Relaxed structures: BaMg2Cu2

In BaMg2Cu2, a fraction x of the Ba atoms was replaced by Sr. Every composition used one cell of 10 atoms with 2 of these sites, and the atoms and the lattice relaxed.

BaMg2Cu2 (Fmmm), relaxed in r2SCAN (our DFT code):
{"group": "Fmmm", "cell": {"a": 6.239, "b": 6.244, "c": 12.114}, "sites": [["Ba", "4a", 0, 0, 0], ["Cu", "8i", 0, 0, 0.3921], ["Mg", "8f", 0.25, 0.25, 0.25]]}

BaMg2Cu2 (Fmmm), relaxed in PBEsol (our DFT code):
{"group": "Fmmm", "cell": {"a": 6.172, "b": 6.176, "c": 11.929}, "sites": [["Ba", "4a", 0, 0, 0], ["Cu", "8i", 0, 0, 0.3934], ["Mg", "8f", 0.25, 0.25, 0.25]]}

BaSrMg4Cu4 (Cmmm), relaxed in PBEsol (our DFT code):
{"group": "Cmmm", "cell": {"a": 6.15, "b": 11.714, "c": 6.135}, "sites": [["Ba", "2c", 0, 0.5, 0.5], ["Cu", "4i", 0, 0.395, 0], ["Cu", "4j", 0, 0.1062, 0.5], ["Mg", "8m", 0.25, 0.25, 0.2477], ["Sr", "2a", 0, 0, 0]]}

BaSrMg4Cu4 (Cmmm), relaxed in MS0 (VASP):
{"group": "Cmmm", "cell": {"a": 6.23, "b": 11.724, "c": 6.246}, "sites": [["Ba", "2c", 0, 0.5, 0.5], ["Cu", "4i", 0, 0.3933, 0], ["Cu", "4j", 0, 0.1072, 0.5], ["Mg", "8m", 0.25, 0.25, 0.2475], ["Sr", "2a", 0, 0, 0]]}

BaSrMg4Cu4 (Cmmm), relaxed in HSE06 (our DFT code):
{"group": "Cmmm", "cell": {"a": 6.284, "b": 12.055, "c": 6.252}, "sites": [["Ba", "2c", 0, 0.5, 0.5], ["Cu", "4i", 0, 0.3933, 0], ["Cu", "4j", 0, 0.1086, 0.5], ["Mg", "8m", 0.25, 0.25, 0.2475], ["Sr", "2a", 0, 0, 0]]}

SrMg2Cu2 (Fmmm), relaxed in r2SCAN (our DFT code):
{"group": "Fmmm", "cell": {"a": 6.146, "b": 6.162, "c": 11.657}, "sites": [["Cu", "8i", 0, 0, 0.3952], ["Mg", "8f", 0.25, 0.25, 0.25], ["Sr", "4a", 0, 0, 0]]}

SrMg2Cu2 (Fmmm), relaxed in PBEsol (our DFT code):
{"group": "Fmmm", "cell": {"a": 6.084, "b": 6.101, "c": 11.596}, "sites": [["Cu", "8i", 0, 0, 0.3955], ["Mg", "8f", 0.25, 0.25, 0.25], ["Sr", "4a", 0, 0, 0]]}

SrMg2Cu2 (Fmmm), relaxed in MS0 (VASP):
{"group": "Fmmm", "cell": {"a": 6.172, "b": 6.191, "c": 11.572}, "sites": [["Cu", "8i", 0, 0, 0.3944], ["Mg", "8f", 0.25, 0.25, 0.25], ["Sr", "4a", 0, 0, 0]]}

SrMg2Cu2 (Fmmm), relaxed in HSE06 (our DFT code):
{"group": "Fmmm", "cell": {"a": 6.204, "b": 6.232, "c": 11.84}, "sites": [["Cu", "8i", 0, 0, 0.3936], ["Mg", "8f", 0.25, 0.25, 0.25], ["Sr", "4a", 0, 0, 0]]}
